Relaxed structures: YCl3

A uniaxial stress strained YCl3 along [0001]. Positive strain is tensile. The atoms and the rest of the lattice relaxed, so that the only stress is the imposed one.

YCl3 (P63/m), unstable to distortion according to a learned potential, relaxed in r2SCAN (VASP):
{"group": "P6_3/m", "cell": {"a": 7.504, "c": 3.956}, "sites": [["Cl", "6h", 0.0938, 0.3947, 0.75], ["Y", "2c", "1/3", "2/3", 0.25]]}

YCl3 (P63/m), -0.8% uniaxial strain along [0001], relaxed in r2SCAN (VASP):
{"group": "P6_3/m", "cell": {"a": 7.55, "c": 3.924}, "sites": [["Cl", "6h", 0.0952, 0.3955, 0.75], ["Y", "2c", "1/3", "2/3", 0.25]]}

YCl3 (P63/m), -0.8% uniaxial strain along [0001], relaxed in PBEsol (VASP):
{"group": "P6_3/m", "cell": {"a": 7.366, "c": 3.922}, "sites": [["Cl", "6h", 0.0908, 0.3918, 0.75], ["Y", "2c", "1/3", "2/3", 0.25]]}

YCl3 (P63/m), -1.6% uniaxial strain along [0001], relaxed in r2SCAN (VASP):
{"group": "P6_3/m", "cell": {"a": 7.599, "c": 3.892}, "sites": [["Cl", "6h", 0.0967, 0.3965, 0.75], ["Y", "2c", "1/3", "2/3", 0.25]]}

YCl3 (P63/m), -1.6% uniaxial strain along [0001], relaxed in PBEsol (VASP):
{"group": "P6_3/m", "cell": {"a": 7.404, "c": 3.89}, "sites": [["Cl", "6h", 0.0918, 0.3924, 0.75], ["Y", "2c", "1/3", "2/3", 0.25]]}

YCl3 (P63/m), -2.4% uniaxial strain along [0001], relaxed in r2SCAN (VASP):
{"group": "P6_3/m", "cell": {"a": 7.651, "c": 3.861}, "sites": [["Cl", "6h", 0.0984, 0.3976, 0.75], ["Y", "2c", "1/3", "2/3", 0.25]]}

YCl3 (P63/m), -2.4% uniaxial strain along [0001], relaxed in PBEsol (VASP):
{"group": "P6_3/m", "cell": {"a": 7.444, "c": 3.858}, "sites": [["Cl", "6h", 0.0928, 0.393, 0.75], ["Y", "2c", "1/3", "2/3", 0.25]]}

YCl3 (P63/m), -2.4% uniaxial strain along [0001], other dimensions held, relaxed in r2SCAN (VASP):
{"group": "P6_3/m", "cell": {"a": 7.504, "c": 3.861}, "sites": [["Cl", "6h", 0.0941, 0.3926, 0.75], ["Y", "2c", "1/3", "2/3", 0.25]]}

YCl3 (P63/m), -2.4% uniaxial strain along [0001], other dimensions held, relaxed in PBEsol (VASP):
{"group": "P6_3/m", "cell": {"a": 7.332, "c": 3.858}, "sites": [["Cl", "6h", 0.0901, 0.3891, 0.75], ["Y", "2c", "1/3", "2/3", 0.25]]}
